Mg3SeTe2 (P3m1)

Mg3SeTe2 was modelled from Cd3SeTe2 (P3m1; itself made from CdTe by substitution) by replacing Cd by Mg.

PBE: plane-wave DFT (our DFT code), gave the structure
HSE06: hybrid DFT (VASP), at the PBE geometry
PET-OMAD-S: machine-learned potential, relaxed for itself
r2SCAN: meta-GGA DFT (our DFT code), relaxed for itself

Computing times, on virtual CPUs of a shared Intel Xeon (Granite Rapids) server
Method | k-points | One run
PBE (our DFT code) | 7×7×3 | 56 s on 1 CPU
r2SCAN (our DFT code) | 7×7×3 | 24 s on 1 CPU
HSE06 (VASP) | 4×4×2 | not given
PET-OMAD-S | n/a | under 1 s on 1 CPU
One run is the wall time to compute the 6-atom cell from scratch, at fixed geometry with those k-points, plus any analysis of its bands, orbitals and charges, which differs between methods.

Spin-orbit coupling is left out of the properties listed below, though the crystal holds Te.

Property | Method and value
Band gap (eV) | PBE gives 1.84, HSE06 gives 2.65, r2SCAN gives 2.52
Formation energy (eV/atom) | PBE gives −0.985, PET-OMAD-S gives −0.936, r2SCAN gives −1.172
Volume per atom (Å³) | PBE gives 31.83, PET-OMAD-S gives 30.81, r2SCAN gives 31.16
Mean static permittivity | PBE gives 8.0
Bulk modulus (GPa) | PBE gives 37, PET-OMAD-S gives 37, r2SCAN gives 40
Harmonic-mean electron mass (m_e) | PBE gives 0.193, r2SCAN gives 0.225
Harmonic-mean hole mass (m_e) | PBE gives 0.46, r2SCAN gives 0.51
Mean electronic permittivity | PBE gives 5.31
Shear modulus (GPa) | PBE gives 13, PET-OMAD-S gives 11, r2SCAN gives 15

In PBE the gap is direct; the valence edge is mainly Te p.

At 0 K, PBE finds no imaginary vibration at the zone centre.

The crystal is trigonal (P3m1). Its primitive cell in extended XYZ format, in Å:
6
Lattice="3.8783 -2.2391 0 -3.8783 -2.2391 0 0 0 -10.9958" pbc="T T T"
Se -1.293 -2.239 -10.107
Mg 0 0 -10.826
Mg 1.293 -2.239 -3.667
Mg -1.293 -2.239 -7.511
Te 0 0 -2.644
Te 1.293 -2.239 -6.48